Relaxed structures: YSc2GaN4

A uniaxial stress strained YSc2GaN4 along [001]. Positive strain is tensile. Indices refer to the conventional cell of the ordered crystal (C2/m). On the tetragonal axes of the simpler crystal in which Sc and Ga aren't told apart, [001] is of the type <100>. The atoms and the rest of the lattice relaxed, so that the only stress is the imposed one.

YSc2GaN4 (C2/m), unstable to distortion according to a learned potential, relaxed in PBEsol (Quantum ESPRESSO):
{"group": "C2/m", "cell": {"a": 10.218, "b": 4.542, "c": 9.0, "beta": 116.16}, "sites": [["Ga", "4i", 0.2433, 0, 0.6209], ["N", "2a", 0, 0, 0], ["N", "2c", 0, 0, 0.5], ["N", "4i", 0.0145, 0.5, 0.7559], ["N", "4i", 0.2409, 0.5, 0.6076], ["N", "4i", 0.242, 0.5, 0.1274], ["Sc", "2b", 0, 0.5, 0], ["Sc", "2d", 0, 0.5, 0.5], ["Sc", "4i", 0.249, 0.5, 0.8726], ["Y", "4i", 0.0047, 0, 0.2544]]}

YSc2GaN4 (C2/m), -1.2% uniaxial strain along [001], relaxed in PBEsol (Quantum ESPRESSO):
{"group": "C2/m", "cell": {"a": 10.262, "b": 4.547, "c": 8.891, "beta": 115.71}, "sites": [["Ga", "4i", 0.2391, 0, 0.6194], ["N", "2a", 0, 0, 0], ["N", "2c", 0, 0, 0.5], ["N", "4i", 0.0187, 0.5, 0.758], ["N", "4i", 0.2408, 0.5, 0.6059], ["N", "4i", 0.2419, 0.5, 0.13], ["Sc", "2b", 0, 0.5, 0], ["Sc", "2d", 0, 0.5, 0.5], ["Sc", "4i", 0.2488, 0.5, 0.8715], ["Y", "4i", 0.0047, 0, 0.2539]]}

YSc2GaN4 (C2/m), -2.4% uniaxial strain along [001], relaxed in PBEsol (Quantum ESPRESSO):
{"group": "C2/m", "cell": {"a": 10.29, "b": 4.557, "c": 8.783, "beta": 115.31}, "sites": [["Ga", "4i", 0.2368, 0, 0.6187], ["N", "2a", 0, 0, 0], ["N", "2c", 0, 0, 0.5], ["N", "4i", 0.0211, 0.5, 0.7593], ["N", "4i", 0.2408, 0.5, 0.6049], ["N", "4i", 0.2419, 0.5, 0.1313], ["Sc", "2b", 0, 0.5, 0], ["Sc", "2d", 0, 0.5, 0.5], ["Sc", "4i", 0.2485, 0.5, 0.8708], ["Y", "4i", 0.0047, 0, 0.2535]]}

YSc2GaN4 (C2/m), -3.6% uniaxial strain along [001], relaxed in PBEsol (Quantum ESPRESSO):
{"group": "C2/m", "cell": {"a": 10.311, "b": 4.57, "c": 8.675, "beta": 114.93}, "sites": [["Ga", "4i", 0.2354, 0, 0.6183], ["N", "2a", 0, 0, 0], ["N", "2c", 0, 0, 0.5], ["N", "4i", 0.0227, 0.5, 0.7602], ["N", "4i", 0.2407, 0.5, 0.6043], ["N", "4i", 0.2418, 0.5, 0.132], ["Sc", "2b", 0, 0.5, 0], ["Sc", "2d", 0, 0.5, 0.5], ["Sc", "4i", 0.2481, 0.5, 0.8704], ["Y", "4i", 0.0049, 0, 0.2534]]}

YSc2GaN4 (C2/m), -3.6% uniaxial strain along [001], other dimensions held, relaxed in PBEsol (Quantum ESPRESSO):
{"group": "C2/m", "cell": {"a": 10.149, "b": 4.541, "c": 8.675, "beta": 115.33}, "sites": [["Ga", "4i", 0.2409, 0, 0.6212], ["N", "2a", 0, 0, 0], ["N", "2c", 0, 0, 0.5], ["N", "4i", 0.0173, 0.5, 0.7578], ["N", "4i", 0.2407, 0.5, 0.6063], ["N", "4i", 0.2421, 0.5, 0.1299], ["Sc", "2b", 0, 0.5, 0], ["Sc", "2d", 0, 0.5, 0.5], ["Sc", "4i", 0.2485, 0.5, 0.8716], ["Y", "4i", 0.0053, 0, 0.2543]]}
